Relaxed structures: Ti3Ir

The amount of Mg in Ti3Ir was varied, by putting it in place of one Ir atom in cells of 32 and 16 atoms. In each cell the atoms and the lattice relaxed.

Ti3Ir (Pm-3n), relaxed in HSE12s:
{"group": "Pm-3n", "cell": {"a": 4.979}, "sites": [["Ir", "2a", 0, 0, 0], ["Ti", "6c", 0, 0.5, 0.25]]}

Mg substituting for Ir in Ti3Ir (Pm-3n), 12.5% Mg, relaxed in r2SCAN:
{"group": "Im-3", "cell": {"a": 10.054}, "sites": [["Ir", "6b", 0, 0, 0.5], ["Ir", "8c", 0.25, 0.25, 0.25], ["Mg", "2a", 0, 0, 0], ["Ti", "24g", 0, 0.1264, 0.2613], ["Ti", "24g", 0, 0.3733, 0.2509]]}

Mg substituting for Ir in Ti3Ir (Pm-3n), 12.5% Mg, relaxed in PBEsol:
{"group": "Im-3", "cell": {"a": 9.971}, "sites": [["Ir", "6b", 0, 0, 0.5], ["Ir", "8c", 0.25, 0.25, 0.25], ["Mg", "2a", 0, 0, 0], ["Ti", "24g", 0, 0.1263, 0.261], ["Ti", "24g", 0, 0.3737, 0.2506]]}

Mg substituting for Ir in Ti3Ir (Pm-3n), 12.5% Mg, relaxed in HSE06:
{"group": "Im-3", "cell": {"a": 10.032}, "sites": [["Ir", "6b", 0, 0, 0.5], ["Ir", "8c", 0.25, 0.25, 0.25], ["Mg", "2a", 0, 0, 0], ["Ti", "24g", 0, 0.1264, 0.2626], ["Ti", "24g", 0, 0.3722, 0.2523]]}

Mg substituting for Ir in Ti3Ir (Pm-3n), 12.5% Mg, relaxed in HSE12s:
{"group": "Im-3", "cell": {"a": 10.025}, "sites": [["Ir", "6b", 0, 0, 0.5], ["Ir", "8c", 0.25, 0.25, 0.25], ["Mg", "2a", 0, 0, 0], ["Ti", "24g", 0, 0.1266, 0.2628], ["Ti", "24g", 0, 0.3721, 0.2527]]}

Mg substituting for Ir in Ti3Ir (Pm-3n), 25% Mg, relaxed in r2SCAN:
{"group": "Fm-3", "cell": {"a": 10.115}, "sites": [["Ir", "4b", 0, 0, 0.5], ["Ir", "8c", 0.25, 0.25, 0.25], ["Mg", "4a", 0, 0, 0], ["Ti", "48h", 0, 0.1281, 0.2589]]}

Mg substituting for Ir in Ti3Ir (Pm-3n), 25% Mg, relaxed in PBEsol:
{"group": "Fm-3", "cell": {"a": 10.028}, "sites": [["Ir", "4b", 0, 0, 0.5], ["Ir", "8c", 0.25, 0.25, 0.25], ["Mg", "4a", 0, 0, 0], ["Ti", "48h", 0, 0.1277, 0.2586]]}

Mg substituting for Ir in Ti3Ir (Pm-3n), 25% Mg, relaxed in HSE06:
{"group": "Fm-3", "cell": {"a": 10.091}, "sites": [["Ir", "4b", 0, 0, 0.5], ["Ir", "8c", 0.25, 0.25, 0.25], ["Mg", "4a", 0, 0, 0], ["Ti", "48h", 0, 0.1292, 0.2594]]}

Mg substituting for Ir in Ti3Ir (Pm-3n), 25% Mg, relaxed in HSE12s:
{"group": "Fm-3", "cell": {"a": 10.086}, "sites": [["Ir", "4b", 0, 0, 0.5], ["Ir", "8c", 0.25, 0.25, 0.25], ["Mg", "4a", 0, 0, 0], ["Ti", "48h", 0, 0.1291, 0.2593]]}
